Computed properties of Fe2PtNi (Pmm2)

The starting structure is that of Fe3Pt (Pm-3m), with 1/3 of the Fe replaced by Ni in one ordered arrangement.

The geometry is from PBEsol (VASP, 500 eV cutoff) under symmetry constraints. Single-point runs followed with r2SCAN (VASP). Values from the machine-learned potential PET-OMat-S follow a separate relaxation.

Computing times, on virtual CPUs of a shared server
Method | k-points | Work | Runs | Total CPU time
r2SCAN (VASP) | 9×9×3 | 4 cells of 12 atoms, fixed geometry | 14 | 7.6 h
PET-OMat-S | n/a | 4 cells of 12 atoms, relaxed, some with phonons and elastic constants | 280 | 2.6 min
This crystal was computed as one of a series. A total includes any relaxation, mostly from another method's geometry, and further runs for band edges, spin states, other properties or references, whose cells and meshes can differ.

The density of states is a broadened average over interpolated bands, and can be 20% or more from the value at the Fermi level itself. The spins were started parallel, and another order may lie lower.

data_Fe2PtNi
_symmetry_space_group_name_H-M 'Pmm2'
_symmetry_Int_Tables_number 25
_cell_length_a 3.616
_cell_length_b 3.652
_cell_length_c 11.033
_cell_angle_alpha 90
_cell_angle_beta 90
_cell_angle_gamma 90
loop_
_atom_site_label
_atom_site_fract_x
_atom_site_fract_y
_atom_site_fract_z
Fe1 0 0.5 0.8338
Fe2 0.5 0 0.8348
Fe3 0 0.5 0.5011
Fe4 0.5 0 0.5027
Fe5 0 0.5 0.1649
Fe6 0.5 0.5 0.3286
Ni1 0.5 0.5 0.0009
Ni2 0.5 0.5 0.6682
Ni3 0.5 0 0.1658
Pt1 0 0 0.0007
Pt2 0 0 0.6678
Pt3 0 0 0.3306

At 0 K, PET-OMat-S finds no imaginary vibration in a supercell of 48 atoms.

Property | Method and value
Formation energy (eV/atom) | PBEsol gives −0.130, PET-OMat-S gives −0.153
Spin moment per atom (μB) | PBEsol gives 1.59, r2SCAN gives 1.74
Volume per atom (Å³) | PBEsol gives 12.14, PET-OMat-S gives 12.65
Bulk modulus (GPa) | PET-OMat-S gives 159
Density of states within 0.4 eV of E_F (states/eV per atom) | PBEsol gives 0.87, r2SCAN gives 0.62

It has no band gap in PBEsol, and the states at the Fermi level are mainly Fe d and Ni d.